Relaxed structures: Li5AlO4

Films of Li5AlO4 with (010) faces were cut to different thicknesses. Each has the bulk's composition, and bare surfaces. The in-plane lattice was held at the bulk's, and all atoms relaxed.

Li5AlO4 (Pmmn), relaxed in r2SCAN (VASP):
{"group": "Pmmn", "origin": 2, "cell": {"a": 6.266, "b": 6.366, "c": 4.585}, "sites": [["Al", "2a", 0.25, 0.25, 0.7759], ["Li", "2b", 0.25, 0.75, 0.2086], ["Li", "8g", 0.0104, 0.052, 0.2548], ["O", "4e", 0.25, 0.0166, 0.9854], ["O", "4f", 0.0133, 0.25, 0.5692]]}

Li5AlO4 (Pmmn), relaxed in PBEsol (Quantum ESPRESSO):
{"group": "Pmmn", "origin": 2, "cell": {"a": 6.28, "b": 6.406, "c": 4.604}, "sites": [["Al", "2a", 0.25, 0.25, 0.7753], ["Li", "2b", 0.25, 0.75, 0.2058], ["Li", "8g", 0.011, 0.0529, 0.2543], ["O", "4e", 0.25, 0.0165, 0.9851], ["O", "4f", 0.0123, 0.25, 0.5689]]}

The (010) surface of Li5AlO4 (Pmmn), 6.4 Å film, relaxed in r2SCAN (VASP):
20
Lattice="4.5853 0 0 0 6.2642 0 0 0 19.1925" pbc="T T F"
O 0.175 0 6.611
Li 1.434 1.253 6.707
Li 1.434 5.012 6.707
Al 3.657 0 7.955
O 2.644 1.464 8.044
O 2.644 4.8 8.044
Li 3.436 3.132 8.162
Li 1.16 1.533 9.254
Li 1.16 4.732 9.254
O 4.525 0 9.536
O 0.06 3.132 9.656
Li 3.425 1.599 9.938
Li 3.425 4.665 9.938
Li 1.149 0 11.031
O 1.941 1.668 11.149
O 1.941 4.596 11.149
Al 0.928 3.132 11.237
Li 3.151 1.88 12.486
Li 3.151 4.385 12.486
O 4.41 3.132 12.582

The (010) surface of Li5AlO4 (Pmmn), 6.4 Å film, relaxed in PBEsol (Quantum ESPRESSO):
20
Lattice="4.6043 0 0 0 6.2799 0 0 0 19.1925" pbc="T T F"
O 0.182 0 6.602
Li 1.436 1.249 6.715
Li 1.436 5.031 6.715
Al 3.674 0 7.95
O 2.655 1.472 8.036
O 2.655 4.807 8.036
Li 3.446 3.14 8.154
Li 1.161 1.538 9.247
Li 1.161 4.742 9.247
O 4.544 0 9.543
O 0.061 3.14 9.649
Li 3.443 1.602 9.946
Li 3.443 4.678 9.946
Li 1.158 0 11.038
O 1.95 1.667 11.156
Al 0.93 3.14 11.242
O 1.95 4.612 11.156
Li 3.169 1.891 12.477
Li 3.169 4.389 12.477
O 4.422 3.14 12.591

The (010) surface of Li5AlO4 (Pmmn), 9.6 Å film, relaxed in r2SCAN (VASP):
30
Lattice="4.5853 0 0 0 6.2642 0 0 0 22.3956" pbc="T T F"
O 0.116 0 6.584
Li 1.372 1.255 6.703
Li 1.372 5.01 6.703
Al 3.605 0 7.933
O 2.591 1.464 8.04
O 2.591 4.8 8.04
Li 3.373 3.132 8.18
Li 1.122 1.485 9.266
Li 1.122 4.779 9.266
O 4.483 0 9.501
O 0.02 3.132 9.698
Li 3.386 1.556 9.945
Li 3.386 4.708 9.945
Li 0.893 0 11.198
O 1.928 1.647 11.198
Al 0.982 3.132 11.198
O 1.928 4.617 11.198
Li 3.386 1.556 12.45
Li 3.386 4.708 12.45
O 0.02 3.132 12.698
O 4.483 0 12.894
Li 1.122 1.485 13.129
Li 1.122 4.779 13.129
Li 3.373 3.132 14.216
O 2.591 1.464 14.355
O 2.591 4.8 14.355
Al 3.605 0 14.462
Li 1.372 1.255 15.692
Li 1.372 5.01 15.692
O 0.116 0 15.811

The (010) surface of Li5AlO4 (Pmmn), 9.6 Å film, relaxed in PBEsol (Quantum ESPRESSO):
30
Lattice="4.6043 0 0 0 6.2799 0 0 0 22.3956" pbc="T T F"
O 0.129 0 6.58
Li 1.379 1.253 6.714
Li 1.379 5.027 6.714
Al 3.624 0 7.93
O 2.603 1.472 8.038
O 2.603 4.808 8.038
Li 3.393 3.14 8.179
Li 1.126 1.47 9.269
Li 1.126 4.81 9.269
O 4.496 0 9.511
O 0.016 3.14 9.691
Li 3.393 1.564 9.95
Li 3.393 4.716 9.95
Li 0.903 0 11.198
O 1.932 1.646 11.198
Al 0.982 3.14 11.198
O 1.932 4.634 11.198
Li 3.393 1.564 12.446
Li 3.393 4.716 12.446
O 0.016 3.14 12.705
O 4.496 0 12.884
Li 1.126 1.47 13.127
Li 1.126 4.81 13.127
Li 3.393 3.14 14.217
O 2.603 1.472 14.358
O 2.603 4.808 14.358
Al 3.624 0 14.466
Li 1.379 1.253 15.681
Li 1.379 5.027 15.681
O 0.129 0 15.816

The (010) surface of Li5AlO4 (Pmmn), 12.8 Å film, relaxed in r2SCAN (VASP):
40
Lattice="4.5853 0 0 0 6.2642 0 0 0 25.5987" pbc="T T F"
O 0.174 0 6.608
Li 1.431 1.257 6.716
Li 1.431 5.008 6.716
Al 3.654 0 7.951
O 2.641 1.464 8.053
O 2.641 4.8 8.053
Li 3.438 3.132 8.182
Li 1.164 1.461 9.27
Li 1.164 4.804 9.27
O 4.52 0 9.525
O 0.07 3.132 9.686
Li 3.418 1.564 9.961
Li 3.418 4.7 9.961
Li 0.94 0 11.223
O 1.969 1.647 11.207
Al 1.024 3.132 11.185
O 1.969 4.618 11.207
Li 3.409 1.626 12.475
Li 3.409 4.638 12.475
O 0.061 3.132 12.672
O 4.525 0 12.927
Li 1.176 1.506 13.124
Li 1.176 4.758 13.124
Al 3.562 0 14.414
O 2.616 1.485 14.392
Li 3.645 3.132 14.376
O 2.616 4.779 14.392
Li 1.167 1.568 15.638
Li 1.167 4.696 15.638
O 4.515 0 15.913
O 0.065 3.132 16.074
Li 3.422 1.671 16.328
Li 3.422 4.593 16.328
Li 1.147 0 17.417
O 1.944 1.668 17.545
O 1.944 4.596 17.545
Al 0.931 3.132 17.647
Li 3.155 1.875 18.883
Li 3.155 4.389 18.883
O 4.411 3.132 18.99

The (010) surface of Li5AlO4 (Pmmn), 12.8 Å film, relaxed in PBEsol (Quantum ESPRESSO):
40
Lattice="4.6043 0 0 0 6.2799 0 0 0 25.5987" pbc="T T F"
O 0.187 0 6.584
Li 1.436 1.254 6.716
Li 1.436 5.026 6.716
Al 3.681 0 7.932
O 2.659 1.471 8.039
O 2.659 4.809 8.039
Li 3.449 3.14 8.179
Li 1.182 1.465 9.266
Li 1.182 4.815 9.266
O 4.552 0 9.516
O 0.077 3.14 9.677
Li 3.45 1.561 9.956
Li 3.45 4.719 9.956
Li 0.952 0 11.21
O 1.987 1.646 11.202
Al 1.037 3.14 11.183
O 1.987 4.634 11.202
Li 3.432 1.639 12.47
Li 3.432 4.641 12.47
O 0.066 3.14 12.679
O 4.538 0 12.92
Li 1.172 1.501 13.129
Li 1.172 4.779 13.129
Al 3.567 0 14.415
O 2.617 1.494 14.396
Li 3.652 3.14 14.389
O 2.617 4.786 14.396
Li 1.154 1.579 15.642
Li 1.154 4.7 15.642
O 4.527 0 15.922
O 0.052 3.14 16.083
Li 3.422 1.675 16.333
Li 3.422 4.605 16.333
Li 1.155 0 17.42
O 1.945 1.669 17.559
O 1.945 4.611 17.559
Al 0.924 3.14 17.666
Li 3.168 1.886 18.883
Li 3.168 4.394 18.883
O 4.418 3.14 19.015
